Relaxed structures: MgNiTi2O6

Biaxial strain was applied to MgNiTi2O6 in the (0001) plane. Positive strain is tensile. The atoms and the rest of the lattice relaxed, so that the only stress is the imposed one.

MgNiTi2O6 (R3), -1% biaxial strain in the (0001) plane, spin-polarized, relaxed in PBEsol (Quantum ESPRESSO):
{"group": "R3", "cell": {"a": 4.97, "c": 13.869}, "sites": [["Mg", "3a", 0, 0, 0.3524], ["Ni", "3a", 0, 0, 0.6519], ["O", "9b", 0.0192, 0.3138, 0.7521], ["O", "9b", 0.0286, 0.6759, 0.9129], ["Ti", "3a", 0, 0, 0.1447], ["Ti", "3a", 0, 0, 0.8563]]}

MgNiTi2O6 (R3), +1% biaxial strain in the (0001) plane, spin-polarized, relaxed in PBEsol (Quantum ESPRESSO):
{"group": "R3", "cell": {"a": 5.07, "c": 13.639}, "sites": [["Mg", "3a", 0, 0, 0.3547], ["Ni", "3a", 0, 0, 0.6505], ["O", "9b", 0.019, 0.3744, 0.4185], ["O", "9b", 0.031, 0.6788, 0.9128], ["Ti", "3a", 0, 0, 0.144], ["Ti", "3a", 0, 0, 0.8568]]}

MgNiTi2O6 (R3), +2% biaxial strain in the (0001) plane, spin-polarized, relaxed in PBEsol (Quantum ESPRESSO):
{"group": "R3", "cell": {"a": 5.12, "c": 13.528}, "sites": [["Mg", "3a", 0, 0, 0.6442], ["Ni", "3a", 0, 0, 0.3501], ["O", "9b", 0.0135, 0.6988, 0.7539], ["O", "9b", 0.0421, 0.352, 0.9149], ["Ti", "3a", 0, 0, 0.1429], ["Ti", "3a", 0, 0, 0.8564]]}

MgNiTi2O6 (R3), +2% biaxial strain in the (0001) plane, other dimensions held, spin-polarized, relaxed in PBEsol (Quantum ESPRESSO):
{"group": "R3", "cell": {"a": 5.12, "c": 13.751}, "sites": [["Mg", "3a", 0, 0, 0.6452], ["Ni", "3a", 0, 0, 0.3493], ["O", "9b", 0.0144, 0.6989, 0.7542], ["O", "9b", 0.0423, 0.3515, 0.9145], ["Ti", "3a", 0, 0, 0.1431], ["Ti", "3a", 0, 0, 0.8562]]}
